LiSi2P3 (Imm2)

LiSi2P3 was built from CuSi2P3 (Imm2) by replacing Cu by Li.

Structure relaxed by HSE06 in our DFT code. Also run on that structure: TPSS (Quantum ESPRESSO). Relaxed separately: r2SCAN (our DFT code) and the machine-learned potential SevenNet-l3i5.

Computing times, on virtual CPUs of a shared AMD EPYC server
Method | k-points | One run
HSE06 (our DFT code) | 7×7×7 | 54 s on 2 CPUs
r2SCAN (our DFT code) | 7×7×7 | 37 s on 1 CPU
TPSS (Quantum ESPRESSO) | 7×7×7 | not given
SCAN+rVV10 (VASP) | 7×7×7 | not given
SOGGA11-X (VASP) | 4×4×4 | not given
SevenNet-l3i5 | n/a | under 1 s on 1 CPU
One run is the wall time to compute the 6-atom cell from scratch, at fixed geometry with those k-points, plus any analysis of its bands, orbitals and charges, which differs between methods. Semilocal runs correct the energies, forces and stresses of SOGGA11-X (VASP) for a coarse k-mesh, and a single run's time leaves them out.

The formation energy's elemental references include orthorhombic P.

The crystal is orthorhombic (Imm2). Its primitive cell in POSCAR format:
LiSi2P3
1.0
-0.0001 3.6614 0
5.5022 0.0001 0
2.7511 1.8308 -5.6205
Si P Li
2 3 1
Direct
0.6644 0.6526 0.6711
0.3356 0.3238 0.3289
0.5 0.2749 0
0.8238 0.5591 0.3523
0.1762 0.9114 0.6477
0 0.9994 0

Li has 4 P at 2.38 to 2.46 Å; Si has 4 P at 2.19 to 2.28 Å.

At 0 K, HSE06 finds no imaginary vibration at the zone centre.

Property | Method and value
Band gap (eV) | HSE06 gives 0.76, r2SCAN gives 0.36, TPSS gives 0.25
Formation energy (eV/atom) | HSE06 gives −0.355, r2SCAN gives −0.371, SevenNet-l3i5 gives −0.334
Volume per atom (Å³) | HSE06 gives 18.87, r2SCAN gives 18.99, SevenNet-l3i5 gives 19.10
Bulk modulus (GPa) | SevenNet-l3i5 gives 72
Harmonic-mean electron mass (m_e) | r2SCAN gives 0.325
Harmonic-mean hole mass (m_e) | r2SCAN gives 0.59
Shear modulus (GPa) | SevenNet-l3i5 gives 31
Debye temperature from elasticity (K) | SevenNet-l3i5 gives 463

In HSE06 the gap is direct. SOGGA11-X typically makes a semiconductor's gap 1.6 eV too wide. The hybrid SOGGA11-X in the program VASP disagrees on the band gap, giving 2.62 eV. PBEsol+D3(BJ) in the program GPAW disagrees on the band gap, giving 0.00 eV.